Computed properties of BAl3P3As (P3m1)

BAl3P3As was built from GaAl3P3As (P3m1; itself made from AlP by substitution) by replacing Ga by B.

Method
The geometry is from HSE06 (VASP, 520 eV cutoff) under symmetry constraints. Values from r2SCAN (VASP) and the machine-learned potential MACE-MPA-0 follow a separate relaxation.

Computing times, on virtual CPUs of a shared Intel Xeon server
Method | k-points | One run
HSE06 (VASP) | 3×3×1 | not given
r2SCAN (VASP) | 7×7×2 | not given
r2SCAN+D3(BJ) (GPAW) | 7×7×2 | 1.7 min on 2 CPUs
mBEEF (VASP) | 7×7×2 | not given
MACE-MPA-0 | n/a | under 1 s on 1 CPU
One run is the wall time to compute the 8-atom cell from scratch, at fixed geometry with those k-points, plus any analysis of its bands, orbitals and charges, which differs between methods. Semilocal runs correct the energies, forces and stresses of HSE06 (VASP) for a coarse k-mesh, and a single run's time leaves them out.

The formation energy's elemental references include orthorhombic P. The HSE06 k-mesh is coarse, which can put its gap about 0.1 eV off.

Properties
Method | Band gap (eV) | Formation energy (eV/atom) | Volume per atom (Å³) | Bulk modulus (GPa)
HSE06 | 1.33 | −0.392 | 18.81 | 94
r2SCAN | 0.75 | −0.404 | 18.91 | 93
MACE-MPA-0 | n/a | −0.292 | 19.16 | 87

In HSE06 the gap is direct; the valence edge is mainly As p; the conduction edge is mainly B s and P s. PBEsol in the program VASP disagrees on the band gap, giving 0.37 eV. Local-orbital PBEsol+D3 in the program SIESTA disagrees on the band gap, giving 0.39 eV. Hartree-Fock in the program VASP has no result, as it failed a test of convergence.

Stability
At 0 K, PBEsol in the program VASP finds no imaginary vibration at the zone centre.

Structure
The crystal is trigonal, P3m1 (No. 156), with a = 3.728 Å, c = 12.500 Å. Its sites are Al 1a (0, 0, 0.9874), 1b (1/3, 2/3, 0.2452), 1a (0, 0, 0.5181); P 1a (0, 0, 0.1760), 1a (0, 0, 0.7084), 1b (1/3, 2/3, 0.9170); B 1b (1/3, 2/3, 0.7581); As 1b (1/3, 2/3, 0.4399).